Relaxed structures: PbZnS2

In PbZnS2, every Zn atom was replaced by Be, Mg, Cd or Hg. Each began in the structure of PbZnS2, and the atoms and the lattice relaxed within its symmetry.

PbCdS2 (P-6m2), unstable to distortion according to a learned potential, relaxed in rVV10:
{"group": "P-6m2", "cell": {"a": 4.219, "c": 16.545}, "sites": [["Cd", "2i", "2/3", "1/3", 0.366], ["Pb", "2g", 0, 0, 0.1135], ["S", "2h", "1/3", "2/3", 0.3939], ["S", "2i", "2/3", "1/3", 0.1925]]}

PbCdS2 (P-6m2), held on the lattice of PbZnS2, relaxed in rVV10:
{"group": "P-6m2", "cell": {"a": 3.93, "c": 16.94}, "sites": [["Cd", "2i", "2/3", "1/3", 0.3542], ["Pb", "2g", 0, 0, 0.106], ["S", "2h", "1/3", "2/3", 0.4084], ["S", "2i", "2/3", "1/3", 0.1953]]}
